Relaxed structures from a DFT study of interstitial Fe in SiC (F-43m)

They can include metastable forms and reference structures, such as a clean host or a free molecule. Learned potentials proposed many of the starting structures, and made any amorphous part.

A periodic cell (C72FeSi72, atomic moments summing to 1.7 μB), relaxed in r2SCAN:
145
Lattice="-8.7134 -6.535 6.535 -8.7134 -6.535 -6.535 8.7134 -6.535 6.535" pbc="T T T"
C -9.81 -7.623 -5.436
Si -8.719 -8.711 -4.345
Si -6.537 -6.526 -4.345
C -9.802 -9.801 -3.263
C -5.447 -9.806 -3.262
C -7.623 -7.623 -3.264
C -5.447 -5.441 -3.262
Si -13.056 -10.875 -2.185
Si -4.358 -10.894 -2.175
Si -10.889 -8.711 -2.178
Si -6.536 -8.715 -2.174
Si -8.713 -6.535 -2.176
Si -4.361 -6.538 -2.177
C -14.14 -11.947 -1.076
C -11.978 -9.795 -1.091
C -7.624 -9.805 -1.087
C -3.268 -9.802 -1.091
C -9.799 -7.627 -1.09
C -5.449 -7.625 -1.087
C -3.274 -5.452 -1.09
Si -13.072 -13.068 0.002
Si -0.024 -13.044 0.028
Si -10.898 -10.894 -0.005
Si -6.539 -10.903 -0.005
Si -2.184 -10.887 0.003
Si -8.72 -8.719 -0.004
Si -4.351 -8.71 -0.005
Si 0 -8.71 0.001
Si -6.534 -6.526 -0.005
Si -2.172 -6.534 -0.006
Si -4.355 -4.351 -0.005
Si 0 -4.356 0.002
Si -2.187 -2.176 0.009
C -14.141 -14.148 1.122
C -11.985 -11.981 1.089
C -7.629 -12 1.073
C -3.269 -11.98 1.091
C 1.089 -11.97 1.1
C -9.813 -9.809 1.079
C -5.438 -9.813 1.076
C -1.088 -9.801 1.088
C -7.636 -7.612 1.077
C -3.255 -7.621 1.074
C 1.087 -7.626 1.094
C -5.443 -5.435 1.078
C -1.088 -5.444 1.089
C -3.269 -3.266 1.091
C 1.079 -3.286 1.121
Si -6.539 -8.713 2.109
Si -13.056 -15.256 2.196
Si -10.898 -13.076 2.176
Si -6.538 -13.077 2.169
Si -2.184 -13.068 2.184
Si -13.073 -10.891 2.178
Si -8.729 -10.919 2.152
Si -4.359 -10.892 2.18
Si -0.003 -10.885 2.185
Si -10.907 -8.72 2.162
Si -2.176 -8.71 2.171
Si 2.177 -8.711 2.184
Si -4.335 -6.521 2.153
Si -0.002 -6.536 2.181
Si -2.173 -4.351 2.177
Si 2.183 -4.375 2.196
C -7.678 -9.868 3.195
C -9.835 -7.612 3.248
C -5.383 -7.573 3.203
C -9.802 -16.333 3.27
C -11.979 -14.161 3.275
C -7.624 -14.159 3.265
C -3.268 -14.161 3.269
C -9.813 -11.992 3.262
C -5.439 -11.995 3.259
C -1.088 -11.982 3.269
C -11.983 -9.805 3.266
C -3.257 -9.811 3.259
C 1.086 -9.8 3.269
C -1.093 -7.624 3.268
C 3.269 -7.627 3.272
C 1.088 -5.455 3.276
C -3.26 -5.435 3.262
Si -8.839 -8.76 4.31
Si -6.492 -6.408 4.315
Si -8.72 -17.414 4.36
Si -10.89 -15.247 4.359
Si -6.536 -15.245 4.356
Si -8.719 -13.076 4.352
Si -4.351 -13.076 4.362
Si -6.536 -10.957 4.359
Si -10.907 -10.909 4.35
Si -2.176 -10.9 4.362
Si 2.177 -10.886 4.357
Si -4.291 -8.714 4.362
Si -0.004 -8.715 4.356
Si 4.357 -8.714 4.357
Fe -6.618 -8.639 4.436
Si -2.177 -6.527 4.353
Si 2.178 -6.542 4.359
Si 0 -4.358 4.359
C -9.809 -18.506 5.448
C -7.624 -16.334 5.448
C -9.8 -14.161 5.444
C -5.449 -14.158 5.446
C 1.089 -11.976 5.443
C -1.093 -9.803 5.447
C 3.269 -9.8 5.443
C 1.086 -7.63 5.441
C 5.447 -7.625 5.447
C 3.268 -5.452 5.445
C -1.09 -5.446 5.444
C -7.635 -11.993 5.456
C -3.253 -11.998 5.451
C -5.375 -9.869 5.502
C -9.834 -9.823 5.458
C -7.68 -7.559 5.505
C -3.257 -7.613 5.457
Si -6.537 -17.414 6.545
Si -4.36 -15.247 6.533
Si -6.534 -13.075 6.544
Si -2.171 -13.078 6.537
Si -0.002 -10.89 6.534
Si -2.177 -8.718 6.543
Si 2.178 -8.712 6.528
Si -0.004 -6.545 6.526
Si 4.357 -6.536 6.536
Si -4.333 -10.918 6.552
Si -6.486 -8.761 6.658
C -5.447 -16.331 7.629
C -3.273 -14.161 7.619
C -5.442 -11.993 7.636
C -1.088 -11.98 7.626
C -3.258 -9.808 7.637
C 1.087 -9.795 7.615
C -1.091 -7.627 7.625
C 3.268 -7.627 7.619
Si -4.355 -13.076 8.72
Si -0.002 -13.067 8.714
Si -2.174 -10.893 8.721
Si 2.182 -10.875 8.696
Si 0 -8.712 8.712
Si 4.356 -8.711 8.712
C -3.27 -11.979 9.806
C 1.077 -11.948 9.783
C 3.267 -9.799 9.799
Si -2.187 -13.062 10.896

A periodic cell (C72FeSi72, charge -1, atomic moments summing to 1 μB), relaxed in r2SCAN:
145
Lattice="-8.7134 -6.535 6.535 -8.7134 -6.535 -6.535 8.7134 -6.535 6.535" pbc="T T T"
C -9.811 -7.622 -5.436
Si -8.717 -8.712 -4.352
Si -6.533 -6.525 -4.352
C -9.799 -9.802 -3.262
C -7.62 -7.623 -3.268
C -5.444 -5.438 -3.262
Si -13.062 -10.885 -2.182
Si -8.71 -10.893 -2.176
Si -10.889 -8.713 -2.177
Si -6.534 -8.714 -2.178
Si -8.71 -6.536 -2.179
Si -4.357 -6.535 -2.177
C -14.147 -11.954 -1.077
C -11.98 -9.796 -1.092
C -7.62 -9.804 -1.088
C -3.269 -9.8 -1.09
C -9.797 -7.626 -1.091
C -5.447 -7.622 -1.09
C -3.267 -5.448 -1.091
Si -0.009 -13.057 0.019
Si -10.898 -10.891 -0.007
Si -6.535 -10.9 -0.001
Si -2.184 -10.887 0.001
Si -8.716 -8.718 -0.003
Si -4.354 -8.709 -0.002
Si 0.002 -8.713 0.001
Si -6.532 -6.526 -0.004
Si -2.171 -6.535 -0.005
Si -4.352 -4.352 -0.005
Si -2.178 -2.176 0.006
C -14.137 -14.146 1.119
C -11.982 -11.979 1.089
C -7.627 -12.001 1.071
C -3.269 -11.979 1.091
C 1.09 -11.967 1.1
C -9.814 -9.809 1.075
C -5.44 -9.808 1.08
C -1.088 -9.8 1.088
C -7.631 -7.613 1.073
C -3.255 -7.621 1.074
C 1.089 -7.627 1.095
C -5.44 -5.433 1.077
C -1.086 -5.445 1.088
C -3.265 -3.266 1.09
C 1.079 -3.289 1.117
Si -6.552 -8.717 2.13
Si -13.057 -15.254 2.187
Si -8.71 -15.246 2.18
Si -10.898 -13.076 2.178
Si -6.534 -13.072 2.171
Si -2.184 -13.07 2.182
Si -13.066 -10.889 2.18
Si -8.729 -10.919 2.154
Si -4.359 -10.889 2.184
Si -0.001 -10.887 2.182
Si -10.893 -8.717 2.169
Si -2.179 -8.711 2.171
Si 2.18 -8.71 2.184
Si -8.706 -6.538 2.184
Si -4.339 -6.524 2.162
Si -0.002 -6.535 2.181
Si -2.172 -4.353 2.178
Si 2.183 -4.372 2.187
C -7.694 -9.89 3.193
C -5.353 -7.564 3.225
C -9.8 -16.332 3.272
C -11.98 -14.161 3.275
C -7.62 -14.158 3.266
C -3.267 -14.162 3.27
C -9.815 -11.996 3.261
C -5.433 -11.997 3.26
C -1.086 -11.984 3.268
C -11.976 -9.802 3.268
C -3.247 -9.818 3.257
C 1.088 -9.799 3.27
C -9.822 -7.609 3.256
C -1.094 -7.625 3.268
C 3.273 -7.627 3.273
C 1.09 -5.455 3.275
C -3.257 -5.434 3.262
C 3.268 -3.27 3.269
Si -8.782 -8.737 4.315
Si -6.532 -6.447 4.336
Si -8.719 -17.418 4.363
Si -10.891 -15.247 4.36
Si -6.533 -15.246 4.356
Si -8.715 -13.071 4.352
Si -4.349 -13.073 4.363
Si -10.893 -10.9 4.352
Si -6.534 -10.947 4.354
Si -2.175 -10.903 4.361
Si 2.18 -10.886 4.358
Fe -6.572 -8.683 4.36
Si -4.281 -8.719 4.357
Si -0.003 -8.715 4.356
Si 4.363 -8.713 4.357
Si -2.179 -6.528 4.355
Si 2.18 -6.541 4.36
Si 4.357 -4.357 4.358
C -7.621 -16.335 5.449
C -9.798 -14.161 5.444
C -5.447 -14.158 5.448
C 1.09 -11.975 5.442
C -1.092 -9.803 5.447
C 3.273 -9.799 5.443
C 1.088 -7.631 5.441
C 5.452 -7.624 5.447
C 3.271 -5.451 5.445
C -1.088 -5.445 5.444
C -9.809 -18.504 5.454
C -7.63 -11.995 5.457
C -3.255 -11.995 5.454
C -9.816 -9.811 5.453
C -5.375 -9.85 5.52
C -3.249 -7.613 5.462
C -7.642 -7.568 5.553
Si -6.533 -17.418 6.545
Si -4.356 -15.245 6.535
Si -6.531 -13.072 6.545
Si -2.169 -13.074 6.538
Si -8.707 -10.889 6.533
Si -0.001 -10.891 6.535
Si -2.177 -8.717 6.545
Si 2.18 -8.713 6.531
Si -4.358 -6.535 6.536
Si -0.001 -6.544 6.527
Si 4.362 -6.536 6.535
Si -4.342 -10.903 6.551
Si -6.527 -8.721 6.635
C -5.443 -16.33 7.631
C -3.266 -14.161 7.623
C -5.438 -11.996 7.638
C -1.083 -11.982 7.627
C -3.252 -9.808 7.64
C 1.09 -9.797 7.618
C -1.087 -7.626 7.626
C 3.271 -7.628 7.62
Si -4.351 -13.075 8.72
Si -2.169 -10.893 8.72
Si 2.182 -10.884 8.702
Si 4.359 -8.714 8.713
C -3.265 -11.979 9.806
C 1.075 -11.953 9.789
C 3.268 -9.801 9.8
Si -2.179 -13.061 10.897

A periodic cell (C72FeSi72, charge +1, atomic moments summing to 0.9 μB), relaxed in r2SCAN:
145
Lattice="-8.7134 -6.535 6.535 -8.7134 -6.535 -6.535 8.7134 -6.535 6.535" pbc="T T T"
C -9.803 -7.618 -5.447
Si -8.718 -8.711 -4.356
Si -6.51 -6.557 -4.354
C -9.803 -9.801 -3.267
C -5.453 -9.802 -3.267
C -7.631 -7.616 -3.271
C -5.445 -5.447 -3.269
Si -10.886 -8.709 -2.179
Si -6.546 -8.712 -2.182
Si -4.357 -6.534 -2.181
C -5.438 -11.969 -1.089
C -11.975 -9.799 -1.093
C -7.631 -9.803 -1.092
C -3.27 -9.797 -1.096
C -9.802 -7.616 -1.088
C -5.46 -7.619 -1.101
C -3.27 -5.435 -1.1
Si -13.069 -13.068 0.004
Si -8.719 -13.045 0.029
Si -10.894 -10.889 0.001
Si -6.539 -10.888 -0.003
Si -2.185 -10.896 -0.015
Si -8.712 -8.712 0.002
Si -4.388 -8.717 -0.032
Si -6.537 -6.533 0.003
Si -2.174 -6.509 -0.03
Si -4.353 -4.353 0.003
Si -2.179 -2.179 -0.001
C 1.147 -12.034 1.028
C -3.325 -7.569 1.028
C -9.803 -14.154 1.095
C -5.431 -14.154 1.101
C -11.982 -11.978 1.09
C -7.623 -11.969 1.098
C -3.272 -11.974 1.081
C -9.803 -9.801 1.089
C -5.451 -9.799 1.083
C -1.089 -9.801 1.06
C -7.624 -7.623 1.091
C 1.094 -7.627 1.081
C -1.088 -5.451 1.088
C -5.454 -5.434 1.088
C -3.262 -3.268 1.093
C 1.084 -3.265 1.092
Si 0.117 -10.982 2.061
Si -2.295 -8.619 2.062
Si -13.07 -15.251 2.184
Si -8.714 -15.245 2.181
Si -4.346 -15.247 2.182
Si -10.895 -13.064 2.183
Si -6.535 -13.068 2.18
Si -2.187 -13.057 2.166
Si -13.07 -10.889 2.178
Si -8.712 -10.884 2.183
Si -4.368 -10.896 2.168
Si -10.894 -8.718 2.184
Si -6.536 -8.712 2.177
Si 2.191 -8.705 2.17
Si -8.711 -6.538 2.184
Si -4.382 -6.51 2.181
Si 0.008 -6.546 2.167
Si -2.173 -4.357 2.179
Si 2.168 -4.356 2.183
C -11.981 -14.158 3.268
C -7.624 -14.157 3.266
C -3.26 -14.151 3.271
C -9.803 -11.975 3.267
C -5.447 -11.981 3.269
C -1.089 -11.955 3.267
C -11.984 -9.801 3.268
C -7.622 -9.801 3.267
C -3.298 -9.8 3.267
Fe -1.09 -9.801 3.267
C 1.118 -9.801 3.267
C -9.803 -7.628 3.268
C -5.447 -7.62 3.265
C -1.09 -7.646 3.267
C 3.27 -7.62 3.27
C -3.26 -5.452 3.264
C 1.082 -5.452 3.271
Si -6.536 -15.25 4.351
Si -10.891 -15.246 4.353
Si -8.711 -13.064 4.351
Si -4.382 -13.092 4.353
Si 0.009 -13.056 4.368
Si -10.893 -10.884 4.352
Si -6.536 -10.889 4.357
Si 2.19 -10.896 4.366
Si -8.712 -8.719 4.353
Si -4.369 -8.706 4.365
Si 4.358 -8.712 4.358
Si -6.535 -6.534 4.354
Si -2.188 -6.547 4.368
Si 2.204 -6.51 4.353
Si -4.346 -4.355 4.352
Si -0.005 -4.357 4.356
Si 4.357 -4.352 4.352
Si -2.296 -10.984 4.471
Si 0.116 -8.619 4.473
C -7.622 -16.34 5.438
C -9.802 -14.153 5.439
C -5.454 -14.168 5.445
C -7.623 -11.978 5.444
C -9.802 -9.802 5.446
C -7.621 -7.633 5.436
C 5.446 -7.625 5.446
C -1.091 -5.45 5.446
C -5.432 -5.447 5.434
C -3.325 -12.033 5.507
C 1.094 -11.974 5.453
C -5.451 -9.803 5.452
C -1.09 -9.801 5.474
C 3.273 -9.799 5.452
C -3.273 -7.628 5.454
C 1.147 -7.569 5.506
Si -6.505 -17.419 6.503
Si -8.706 -15.24 6.521
Si -4.354 -15.249 6.532
Si -6.536 -13.068 6.531
Si -8.711 -10.89 6.534
Si 0.007 -10.897 6.549
Si -6.538 -8.715 6.538
Si -2.187 -8.706 6.55
Si -8.718 -6.559 6.506
Si 4.358 -6.533 6.531
Si -2.174 -13.093 6.565
Si -4.387 -10.885 6.567
Si 2.209 -8.717 6.567
C -5.441 -16.337 7.618
C -3.271 -14.168 7.634
C -5.459 -11.983 7.636
C -1.089 -11.984 7.63
C -3.27 -9.806 7.632
C 1.092 -9.797 7.63
C -5.438 -7.633 7.624
Si -4.357 -13.068 8.716
Si -2.178 -10.892 8.718
Si 2.177 -10.887 8.718
C -3.267 -11.98 9.802
C 1.089 -11.98 9.804
C -1.089 -9.801 9.802
C 3.274 -9.801 9.802
Si -2.181 -13.074 10.888
Si -0.002 -10.892 10.888
C -1.089 -11.985 11.975

A periodic cell (C36FeSi36, charge +2), relaxed in HSE06:
73
Lattice="0 -4.3567 8.7134 8.7134 0 4.3567 -4.3567 8.7134 0" pbc="T T T"
Si -0.003 0.007 0.002
C 1.089 1.085 1.093
C -1.091 3.265 1.085
Si 2.203 -0.005 2.148
Si -2.172 4.382 2.144
Si 0.012 2.188 2.178
Si 0.009 6.532 2.176
C 1.151 -1.154 3.206
C -1.089 1.085 3.296
C 3.252 1.073 3.273
C 1.094 3.267 3.256
C -1.079 5.427 3.262
C 3.268 5.446 3.261
C 1.088 7.624 3.265
Si 0.12 -0.121 4.236
Si 2.164 2.184 4.338
Si 0.018 4.347 4.34
Si 4.356 -0.009 4.358
Si 6.539 2.147 4.385
Si 4.322 4.357 4.371
Si -2.147 6.504 4.359
Si 2.173 6.539 4.351
C 3.261 -1.091 5.444
Fe -1.089 1.088 5.445
C 1.057 1.085 5.447
C -1.088 3.235 5.445
C 3.235 3.265 5.445
C -3.266 5.446 5.442
C 1.084 5.444 5.442
C 5.447 5.445 5.412
C 3.266 7.629 5.446
C 5.441 1.077 5.461
Si 0.013 -2.176 6.549
Si 2.176 -0.016 6.547
Si 6.521 -0.019 6.542
Si 4.324 2.172 6.508
Si -2.189 4.354 6.547
Si 2.194 4.391 6.534
Si -0.007 6.53 6.531
Si 4.356 6.52 6.499
Si 0.121 2.296 6.654
C 1.095 -1.096 7.628
C 5.437 -1.096 7.621
C -1.085 1.088 7.59
C 3.265 1.09 7.625
C -3.27 3.275 7.627
C 5.384 3.328 7.56
C -1.087 5.439 7.623
C 3.269 5.475 7.623
C 1.152 3.328 7.683
Si 6.415 2.297 8.592
Si 2.183 -2.183 8.716
Si 6.518 -2.165 8.706
Si 0.016 -0.013 8.709
Si 4.358 -0.014 8.701
Si -2.184 2.195 8.698
Si 2.208 2.175 8.743
Si 0.005 4.385 8.737
Si 4.332 4.389 8.718
C 5.453 -3.255 9.818
C 3.275 -1.09 9.803
C 7.625 -1.058 9.804
C 1.09 1.088 9.794
C 5.475 1.088 9.801
C -1.073 3.258 9.785
C 3.284 3.271 9.811
Si 4.329 -2.203 10.895
Si 2.182 0.003 10.883
Si 4.365 2.192 10.907
Si 2.181 4.357 10.899
Si 6.416 -0.12 11.01
C 7.623 -3.262 11.98
C 5.386 -1.151 12.043

A periodic cell (C36FeSi36, charge +1, net moment 1 μB), relaxed in HSE06:
73
Lattice="0 -4.3567 8.7134 8.7134 0 4.3567 -4.3567 8.7134 0" pbc="T T T"
C 1.154 1.028 1.032
C -1.088 3.259 1.071
Si 0.124 2.079 2.067
Si -2.297 4.447 2.067
Si 2.211 -0.031 2.183
Si 0.019 6.513 2.168
C 1.096 -1.092 3.271
C -1.084 1.112 3.273
C 3.274 1.076 3.268
Fe -1.084 3.265 3.269
C 1.126 3.26 3.27
C -1.084 5.416 3.267
C 3.252 5.449 3.27
C 1.089 7.616 3.267
Si 4.329 4.348 4.337
Si 0.015 0.008 4.371
Si 4.359 -0.01 4.357
Si 2.193 2.165 4.363
Si 6.527 2.163 4.355
Si -2.181 6.52 4.368
Si 2.198 6.561 4.359
Si 0.128 4.446 4.472
C 3.273 -1.1 5.446
C 5.438 1.087 5.446
C -3.268 5.44 5.45
C 5.389 5.501 5.389
C 3.27 7.65 5.449
C 1.102 1.086 5.453
C -1.077 3.266 5.464
C 3.269 3.265 5.45
C 1.153 5.5 5.506
Si 0.002 -2.181 6.537
Si 2.185 -0.009 6.535
Si 6.526 0.02 6.532
Si 0.017 2.169 6.542
Si 4.348 2.168 6.535
Si -2.175 4.365 6.533
Si 4.338 6.563 6.543
Si 4.366 -2.156 6.558
Si 2.21 4.352 6.566
C 1.095 -1.099 7.621
C 5.456 -1.076 7.637
C -1.086 1.082 7.623
C 3.269 1.079 7.627
C -3.265 3.266 7.606
C 1.102 3.262 7.628
C 5.414 3.263 7.628
C -1.069 5.439 7.616
C 3.279 5.455 7.636
Si 2.207 -2.181 8.687
Si 6.539 -2.174 8.722
Si 0.012 -0.003 8.708
Si 4.336 -0.023 8.716
Si -2.169 2.194 8.686
Si 2.185 2.171 8.716
Si 0.015 4.35 8.713
Si 4.351 4.36 8.727
Si 6.42 2.082 8.829
C 5.45 -3.27 9.803
C 3.264 -1.107 9.803
C 7.629 -1.086 9.806
C 1.098 1.075 9.796
C -1.073 3.247 9.799
C 3.264 3.263 9.807
C 5.39 1.031 9.863
Si 4.357 -2.19 10.892
Si 2.185 -0.002 10.883
Si 6.54 -0.027 10.919
Si 4.332 2.183 10.91
Si 2.175 4.354 10.891
C 7.624 -3.271 11.98
C 5.438 -1.102 11.989
Si 4.359 4.343 13.044

A periodic cell (C36FeSi36, net moment 2 μB), relaxed in HSE06:
73
Lattice="0 -4.3567 8.7134 8.7134 0 4.3567 -4.3567 8.7134 0" pbc="T T T"
C 1.091 1.091 1.091
C -1.08 3.256 1.098
Si 2.18 0.011 2.183
Si 0.007 2.174 2.182
Si -2.164 4.349 2.187
Si 0.022 6.536 2.181
C 1.09 -1.083 3.258
C -1.083 1.076 3.255
C 3.272 1.091 3.268
C 1.101 3.26 3.253
C 3.244 5.429 3.277
C -1.076 5.453 3.256
C 1.099 7.629 3.27
Si 0.025 4.361 4.333
Si -2.17 6.548 4.334
Si -0.003 0 4.353
Si 4.359 0.002 4.355
Si 8.693 0.02 4.377
Si 2.183 2.18 4.35
Si 6.537 2.18 4.365
Si 4.36 4.361 4.355
Si 2.179 6.542 4.36
C 3.272 -1.094 5.437
C 1.097 1.076 5.43
C 5.445 1.087 5.447
C -1.029 3.311 5.385
C 3.268 3.269 5.44
C 1.098 5.447 5.432
C -3.279 5.478 5.419
C 3.266 7.622 5.45
C 5.437 5.428 5.475
Si -0.004 -2.171 6.536
Si 2.177 -0.012 6.526
Si 6.531 -0.006 6.533
Si 0.068 2.177 6.533
Si 4.346 2.172 6.529
Si 2.183 4.363 6.526
Si -2.136 4.487 6.488
Si 0.016 6.537 6.518
Si 4.352 6.538 6.543
Fe -2.263 2.255 6.617
C 1.103 -1.109 7.623
C 5.446 -1.1 7.609
C 3.257 1.077 7.608
C 1.1 3.277 7.626
C 5.433 3.272 7.611
C 3.266 5.443 7.623
C -1.064 5.472 7.63
C -1.017 1.027 7.67
C -3.314 3.328 7.672
Si 6.526 2.172 8.645
Si 2.183 -2.184 8.718
Si 6.531 -2.181 8.705
Si 0.023 -0.024 8.721
Si 4.346 -0.023 8.688
Si 2.173 2.167 8.7
Si 0.005 4.36 8.708
Si 4.358 4.357 8.711
Si -2.128 2.133 8.837
C 5.395 1.022 9.729
C 5.444 -3.263 9.8
C 3.264 -1.098 9.794
C 7.626 -1.096 9.791
C 1.102 1.08 9.806
C -1.066 3.284 9.827
C 3.24 3.28 9.782
Si 4.24 2.132 10.841
Si 4.351 -2.179 10.885
Si 6.527 -0.061 10.892
Si 2.181 -0.016 10.885
Si 2.173 4.368 10.891
C 7.619 -3.26 11.98
C 5.435 -1.102 11.993

A periodic cell (C36FeSi36, charge -1, net moment 1 μB), relaxed in HSE06:
73
Lattice="0 -4.3567 8.7134 8.7134 0 4.3567 -4.3567 8.7134 0" pbc="T T T"
Si -0.009 0.01 0.014
C 1.084 1.094 1.094
C -1.082 3.257 1.099
Si 2.177 0.008 2.174
Si 0.004 2.177 2.185
Si -2.17 4.353 2.178
Si 0.017 6.537 2.176
C 1.088 -1.084 3.258
C -1.089 1.08 3.256
C 3.271 1.088 3.263
C 1.098 3.266 3.257
C 3.258 5.442 3.271
C -1.08 5.453 3.253
C 1.096 7.63 3.269
Si 2.183 2.18 4.346
Si 0.018 4.362 4.343
Si -2.174 6.542 4.338
Si -0.008 0.004 4.356
Si 4.359 0.001 4.355
Si 6.533 2.183 4.364
Si 4.362 4.364 4.35
Si 2.185 6.543 4.357
C 3.272 -1.097 5.437
C 1.108 1.069 5.424
C 5.443 1.087 5.447
C -1 3.312 5.409
C 3.265 3.268 5.439
C -3.282 5.473 5.422
C 1.101 5.451 5.432
C 5.434 5.428 5.465
C 3.259 7.627 5.451
Si -0.004 -2.173 6.538
Si 2.174 -0.016 6.527
Si 6.527 -0.006 6.536
Fe -2.207 2.213 6.532
Si 0.084 2.168 6.532
Si 4.346 2.174 6.529
Si -2.187 4.447 6.516
Si 2.183 4.365 6.528
Si 0.01 6.529 6.519
Si 4.352 6.539 6.535
C 1.096 -1.105 7.628
C 5.44 -1.103 7.608
C 3.251 1.078 7.607
C 1.109 3.279 7.633
C 5.435 3.273 7.607
C 3.27 5.444 7.623
C -1.072 5.464 7.624
C -1.014 1.042 7.68
C -3.283 3.329 7.718
Si 2.178 -2.191 8.716
Si 6.531 -2.179 8.705
Si 0.012 -0.007 8.722
Si 4.34 -0.025 8.69
Si 2.179 2.169 8.713
Si 6.509 2.169 8.664
Si 0 4.358 8.706
Si 4.364 4.352 8.716
Si -2.178 2.172 8.798
C 5.372 1.005 9.725
C 5.446 -3.265 9.798
C 3.258 -1.104 9.795
C 7.628 -1.098 9.791
C 1.105 1.081 9.812
C -1.067 3.28 9.82
C 3.253 3.28 9.794
Si 4.355 -2.179 10.883
Si 2.188 -0.01 10.889
Si 6.527 -0.044 10.887
Si 4.304 2.156 10.854
Si 2.177 4.369 10.893
C 7.615 -3.256 11.986
C 5.435 -1.1 11.99

A periodic cell (C36FeSi36, charge +1, net moment 1 μB), relaxed in HSE06:
73
Lattice="0 -4.3567 8.7134 8.7134 0 4.3567 -4.3567 8.7134 0" pbc="T T T"
C 1.089 1.081 1.086
C -1.091 3.263 1.085
Si -2.174 4.375 2.149
Si 2.203 -0.003 2.15
Si 0.005 2.177 2.175
Si 2.177 4.351 2.178
Si 0.008 6.531 2.175
C 1.148 -1.146 3.212
C -1.092 1.083 3.264
C 3.263 1.074 3.264
C 1.091 3.256 3.261
C -1.077 5.426 3.261
C 3.256 5.443 3.271
C 1.089 7.622 3.265
Si 0.125 -0.091 4.254
Si 2.186 2.18 4.344
Si 0.011 4.337 4.348
Si 4.355 -0.011 4.354
Si 8.708 0 4.356
Si 6.535 2.153 4.38
Si 4.329 4.363 4.371
Si -2.148 6.505 4.358
Si 2.17 6.534 4.356
C 3.272 -1.101 5.444
Fe -1.089 1.088 5.445
C 1.136 1.084 5.445
C -1.089 3.238 5.444
C 3.251 3.273 5.446
C -3.266 5.446 5.445
C 1.084 5.439 5.445
C 5.446 5.447 5.423
C 3.262 7.624 5.445
C 5.435 1.078 5.454
Si 0.006 -2.168 6.542
Si 2.192 -0.013 6.539
Si 6.523 -0.011 6.538
Si 4.327 2.173 6.514
Si -2.184 4.345 6.54
Si 2.195 4.385 6.535
Si -0.002 6.526 6.535
Si 4.356 6.524 6.507
Si 0.127 2.265 6.636
C 1.096 -1.092 7.625
C 5.433 -1.09 7.624
C -1.084 1.089 7.623
C 3.264 1.09 7.625
C -3.274 3.267 7.623
C 5.388 3.323 7.569
C -1.089 5.436 7.622
C 3.267 5.474 7.624
C 1.146 3.322 7.678
Si 6.407 2.266 8.611
Si 2.178 -2.186 8.711
Si 6.525 -2.156 8.709
Si 0.011 -0.007 8.711
Si 4.339 -0.009 8.71
Si -2.18 2.188 8.701
Si 2.204 2.176 8.74
Si 0.005 4.38 8.733
Si 4.333 4.388 8.718
C 5.451 -3.252 9.811
C 3.26 -1.098 9.804
C 7.623 -1.063 9.804
C 1.094 1.086 9.801
C 5.395 1.087 9.805
C -1.075 3.261 9.788
C 3.271 3.281 9.811
Si 4.332 -2.199 10.889
Si 4.341 2.186 10.904
Si 2.176 4.364 10.897
Si 6.411 -0.09 10.993
C 7.623 -3.261 11.98
C 5.388 -1.143 12.035

A periodic cell (C36FeSi36, charge -2), relaxed in HSE06:
73
Lattice="0 -4.3567 8.7134 8.7134 0 4.3567 -4.3567 8.7134 0" pbc="T T T"
C 1.091 1.089 1.098
C -1.074 3.245 1.098
Si 2.185 -0.007 2.167
Si 0.014 2.172 2.187
Si -2.162 4.351 2.17
Si 0.02 6.532 2.158
C -1.079 1.066 3.244
C 1.113 3.263 3.249
C -1.068 5.452 3.24
C 1.094 -1.093 3.258
C 3.276 1.079 3.257
C 3.263 5.434 3.267
C 1.104 7.622 3.256
Si 4.366 -0.009 4.347
Si 2.188 2.175 4.345
Si 0.02 4.357 4.337
Si 4.372 4.365 4.339
Si -2.167 6.524 4.335
Si -0.007 -0.001 4.356
Si 6.54 2.182 4.353
Si 2.197 6.54 4.352
C 3.276 -1.104 5.43
C 1.11 1.066 5.422
C 5.45 1.08 5.439
C -1.008 3.323 5.361
C 3.277 3.262 5.432
C -3.268 5.452 5.423
C 1.114 5.45 5.424
C 5.448 5.429 5.451
C 3.264 7.626 5.45
Si 0.005 -2.19 6.533
Si 2.176 -0.021 6.524
Si 6.529 -0.015 6.536
Fe -2.166 2.169 6.523
Si 0.046 2.166 6.521
Si 4.356 2.167 6.527
Si -2.169 4.385 6.52
Si 2.189 4.354 6.521
Si 0.011 6.515 6.513
Si 4.363 6.533 6.525
C 1.107 -1.121 7.623
C 5.439 -1.114 7.606
C 3.261 1.068 7.6
C 1.114 3.263 7.617
C 5.444 3.266 7.6
C -1.068 5.441 7.616
C 3.277 5.439 7.613
C -1.009 1.008 7.685
C -3.328 3.324 7.683
Si 0.006 -4.356 8.715
Si 2.186 -2.209 8.706
Si 6.537 -2.189 8.7
Si 0.017 -0.02 8.713
Si 4.356 -0.018 8.699
Si -2.169 2.171 8.741
Si 2.188 2.162 8.702
Si 6.542 2.17 8.665
Si 0.005 4.34 8.688
Si 4.373 4.344 8.709
C 5.379 1.013 9.727
C 5.45 -3.278 9.791
C 3.267 -1.116 9.784
C 7.637 -1.116 9.783
C 1.115 1.072 9.804
C -1.066 3.272 9.8
C 3.265 3.269 9.782
Si 4.363 -2.186 10.876
Si 2.203 -0.015 10.88
Si 6.541 -0.048 10.881
Si 4.329 2.175 10.883
Si 2.193 4.359 10.882
C 7.619 -3.264 11.985
C 5.437 -1.108 11.982
